Relaxed structures: Ba2MgInGe2

In Ba2MgInGe2, one Mg atom in 4 was replaced by Mn or Cd. All runs used one cell of 24 atoms, in which the atoms and the lattice relaxed.

Ba2MgInGe2 (Pmm2), relaxed in PBEsol:
{"group": "Pmm2", "cell": {"a": 4.608, "b": 4.951, "c": 7.967}, "sites": [["Ba", "1a", 0, 0, 0.4941], ["Ba", "1c", 0.5, 0, 0.0047], ["Ge", "1b", 0, 0.5, 0.1619], ["Ge", "1d", 0.5, 0.5, 0.6727], ["In", "1d", 0.5, 0.5, 0.3382], ["Mg", "1b", 0, 0.5, 0.8284]]}

Mn substituting for Mg in Ba2MgInGe2 (Pmm2), 1 in 4, spin-polarized, relaxed in PBEsol:
{"group": "Fmm2", "cell": {"a": 9.9, "b": 18.248, "c": 15.845}, "sites": [["Ba", "8b", 0.25, 0.25, 0.4958], ["Ba", "8d", 0.2451, 0, 0.5036], ["Ba", "16e", 0.2459, 0.122, 0.75], ["Ge", "4a", 0, 0, 0.3319], ["Ge", "4a", 0, 0, 0.8239], ["Ge", "8c", 0, 0.1188, 0.5893], ["Ge", "8c", 0, 0.1258, 0.0855], ["Ge", "8c", 0, 0.2496, 0.8307], ["In", "8c", 0, 0.1228, 0.9186], ["In", "8c", 0, 0.1251, 0.4197], ["Mg", "4a", 0, 0, 0.1647], ["Mg", "8c", 0, 0.2486, 0.6635], ["Mn", "4a", 0, 0, 0.6659]]}

Cd substituting for Mg in Ba2MgInGe2 (Pmm2), 1 in 4, relaxed in PBEsol:
{"group": "Fmm2", "cell": {"a": 9.896, "b": 18.421, "c": 15.921}, "sites": [["Ba", "8b", 0.25, 0.25, 0.0029], ["Ba", "8d", 0.2481, 0, 0.0015], ["Ba", "16e", 0.2481, 0.1238, 0.7483], ["Cd", "4a", 0, 0, 0.8363], ["Ge", "4a", 0, 0, 0.1693], ["Ge", "4a", 0, 0, 0.6687], ["Ge", "8c", 0, 0.125, 0.4138], ["Ge", "8c", 0, 0.1258, 0.9139], ["Ge", "8c", 0, 0.25, 0.6688], ["In", "8c", 0, 0.1249, 0.0814], ["In", "8c", 0, 0.125, 0.5808], ["Mg", "4a", 0, 0, 0.336], ["Mg", "8c", 0, 0.2493, 0.335]]}
